Relaxed structures: Zr2N2S

In Zr2N2S, one S atom in 6 was replaced by Cl or As. All runs used one cell of 30 atoms, in which the atoms and the lattice relaxed.

Cl substituting for S in Zr2N2S (P63/mmc), 1 in 6, relaxed in PBEsol (Quantum ESPRESSO):
{"group": "P-62m", "cell": {"a": 6.241, "c": 12.764}, "sites": [["Cl", "1a", 0, 0, 0], ["N", "6i", 0, 0.3251, 0.1823], ["N", "6i", 0, 0.6643, 0.3199], ["S", "1b", 0, 0, 0.5], ["S", "2c", "1/3", "2/3", 0], ["S", "2d", "1/3", "2/3", 0.5], ["Zr", "6i", 0, 0.3323, 0.3533], ["Zr", "6i", 0, 0.6579, 0.1528]]}

As substituting for S in Zr2N2S (P63/mmc), 1 in 6, relaxed in PBEsol (Quantum ESPRESSO):
{"group": "P-62m", "cell": {"a": 6.223, "c": 12.849}, "sites": [["As", "1b", 0, 0, 0.5], ["N", "6i", 0, 0.3323, 0.1796], ["N", "6i", 0, 0.6651, 0.3152], ["S", "1a", 0, 0, 0], ["S", "2c", "1/3", "2/3", 0], ["S", "2d", "1/3", "2/3", 0.5], ["Zr", "6i", 0, 0.3327, 0.3495], ["Zr", "6i", 0, 0.6666, 0.1458]]}
